Crystal record: RbV3O8 (P21/m)

The starting structure is Materials Project mp-16864.

VASP relaxed the atoms and the lattice in PBE+U, with PBE PAW potentials (O, V_pv, Rb_sv), a 520 eV cutoff, Gaussian smearing of 0.05 eV, U = 3.25 eV on V d and 5×3×3 k-points along the computed cell's own vectors. r2SCAN was run once at that geometry, with no U, from the same starting spins. The spins are collinear and spin–orbit coupling is left out, so no moment has an orbital part. An atom's moment is the part within a sphere round it, so the atoms' moments needn't add up to the cell's.

Computing times, on virtual CPUs of a shared server
Method | k-points | Work | Runs | Total CPU time
PBE+U (VASP) | 5×3×3 | 1 cell of 24 atoms, relaxed | 5 | 3.2 h
r2SCAN (VASP) | 5×3×3 | 1 cell of 24 atoms, fixed geometry | 1 | 85 min
A total includes any relaxation, mostly from another method's geometry, and further runs for band edges, spin states, other properties or references, whose cells and meshes can differ.

The PBE+U formation energy is against the pure elements, each relaxed by the same method but with no U on V. It includes the fitted corrections of Wang et al. (2021) that the Materials Project uses: −0.687 eV for each O and −1.700 eV for each V. In a test on known compounds, such values lay typically 0.05 eV per atom from measured enthalpies, and over 0.18 in one case of ten. It doesn't show whether the crystal is stable against other compounds.

Net spin moment of the 24-atom cell: PBE+U gives 0.00 μB, r2SCAN gives 0.01 μB
Formation energy: PBE+U gives −2.372 eV/atom
Volume: PBE+U gives 15.04 Å³ per atom

In PBE+U the state given has no atom with a moment of 0.1 μB or more, and a gap at the computed k-points. Its spins started with sizes of 3 μB on V. The crystal was first relaxed from a start with parallel spins, and two other patterns of signs were then tried at that geometry. Both ended with much the same moments as the first. An order that wasn't tried may lie lower. The relaxation kept the symmetry of the atoms and their starting spins. Any distortions of under 0.02 Å were then averaged out.

The crystal is monoclinic, P21/m (No. 11), with a = 5.131 Å, b = 8.699 Å, c = 8.187 Å, β = 98.9°. These and the sites are of the conventional cell, and the computed one has 24 atoms.

Element | Site | Position | Spin moment in PBE+U (μB) | Spin moment in r2SCAN (μB)
O | 4f | 0.8774, 0.1031, 0.2858 | 0.00 | 0.00
O | 4f | 0.4214, 0.5563, 0.1743 | 0.00 | 0.00
O | 2e | 0.0906, 3/4, 0.4155 | 0.00 | 0.00
O | 2e | 0.4096, 1/4, 0.2555 | 0.00 | 0.00
O | 4f | 0.3249, 0.0892, 0.4963 | 0.00 | 0.00
V | 4f | 0.5536, 0.0565, 0.3241 | 0.00 | 0.00
V | 2e | 0.0765, 1/4, 0.4311 | 0.00 | 0.00
Rb | 2e | 0.0544, 1/4, 0.9416 | 0.00 | 0.00